Relaxed structures: GeSi2

In GeSi2, every Ge atom was replaced by C or Sn. Each began in the structure of GeSi2, and the atoms and the lattice relaxed within its symmetry.

GeSi2 (I41/amd), relaxed in SOGGA11 (VASP):
{"group": "I4_1/amd", "origin": 2, "cell": {"a": 3.887, "c": 16.474}, "sites": [["Ge", "4a", 0, 0.25, 0.875], ["Si", "8e", 0, 0.25, 0.2099]]}

GeSi2 (I41/amd), relaxed in SCAN (VASP):
{"group": "I4_1/amd", "origin": 2, "cell": {"a": 3.887, "c": 16.454}, "sites": [["Ge", "4b", 0, 0.25, 0.375], ["Si", "8e", 0, 0.25, 0.0404]]}

CSi2 (I41/amd), relaxed in r2SCAN (VASP):
{"group": "I4_1/amd", "origin": 2, "cell": {"a": 3.311, "c": 14.324}, "sites": [["C", "4b", 0, 0.25, 0.375], ["Si", "8e", 0, 0.25, 0.0541]]}

CSi2 (I41/amd), relaxed in PBEsol (VASP):
{"group": "I4_1/amd", "origin": 2, "cell": {"a": 3.248, "c": 14.679}, "sites": [["C", "4b", 0, 0.25, 0.375], ["Si", "8e", 0, 0.25, 0.056]]}

CSi2 (I41/amd), relaxed in SOGGA11 (VASP):
{"group": "I4_1/amd", "origin": 2, "cell": {"a": 3.238, "c": 14.712}, "sites": [["C", "4b", 0, 0.25, 0.375], ["Si", "8e", 0, 0.25, 0.0555]]}

CSi2 (I41/amd), relaxed in SCAN (VASP):
{"group": "I4_1/amd", "origin": 2, "cell": {"a": 3.308, "c": 14.297}, "sites": [["C", "4b", 0, 0.25, 0.375], ["Si", "8e", 0, 0.25, 0.054]]}

CSi2 (I41/amd), relaxed in LDA (SIESTA):
{"group": "I4_1/amd", "origin": 2, "cell": {"a": 3.235, "c": 14.649}, "sites": [["C", "4b", 0, 0.25, 0.375], ["Si", "8e", 0, 0.25, 0.0557]]}

SnSi2 (I41/amd), relaxed in r2SCAN (VASP):
{"group": "I4_1/amd", "origin": 2, "cell": {"a": 4.096, "c": 17.579}, "sites": [["Si", "8e", 0, 0.25, 0.0361], ["Sn", "4b", 0, 0.25, 0.375]]}

SnSi2 (I41/amd), relaxed in SOGGA11 (VASP):
{"group": "I4_1/amd", "origin": 2, "cell": {"a": 4.087, "c": 17.572}, "sites": [["Si", "8e", 0, 0.25, 0.0353], ["Sn", "4b", 0, 0.25, 0.375]]}

SnSi2 (I41/amd), relaxed in SCAN (VASP):
{"group": "I4_1/amd", "origin": 2, "cell": {"a": 4.086, "c": 17.536}, "sites": [["Si", "8e", 0, 0.25, 0.036], ["Sn", "4b", 0, 0.25, 0.375]]}

SnSi2 (I41/amd), relaxed in LDA (SIESTA):
{"group": "I4_1/amd", "origin": 2, "cell": {"a": 4.071, "c": 17.463}, "sites": [["Si", "8e", 0, 0.25, 0.036], ["Sn", "4b", 0, 0.25, 0.375]]}

SnSi2 (I41/amd), held on the lattice of GeSi2, relaxed in r2SCAN (VASP):
{"group": "I4_1/amd", "origin": 2, "cell": {"a": 3.897, "c": 16.508}, "sites": [["Si", "8e", 0, 0.25, 0.0354], ["Sn", "4b", 0, 0.25, 0.375]]}

SnSi2 (I41/amd), held on the lattice of GeSi2, relaxed in PBEsol (VASP):
{"group": "I4_1/amd", "origin": 2, "cell": {"a": 3.894, "c": 16.487}, "sites": [["Si", "8e", 0, 0.25, 0.2147], ["Sn", "4a", 0, 0.25, 0.875]]}

SnSi2 (I41/amd), held on the lattice of GeSi2, relaxed in SOGGA11 (VASP):
{"group": "I4_1/amd", "origin": 2, "cell": {"a": 3.89, "c": 16.45}, "sites": [["Si", "8e", 0, 0.25, 0.2154], ["Sn", "4a", 0, 0.25, 0.875]]}

SnSi2 (I41/amd), held on the lattice of GeSi2, relaxed in SCAN (VASP):
{"group": "I4_1/amd", "origin": 2, "cell": {"a": 3.888, "c": 16.439}, "sites": [["Si", "8e", 0, 0.25, 0.2146], ["Sn", "4a", 0, 0.25, 0.875]]}

SnSi2 (I41/amd), held on the lattice of GeSi2, relaxed in LDA (SIESTA):
{"group": "I4_1/amd", "origin": 2, "cell": {"a": 3.883, "c": 16.439}, "sites": [["Si", "8e", 0, 0.25, 0.0353], ["Sn", "4b", 0, 0.25, 0.375]]}
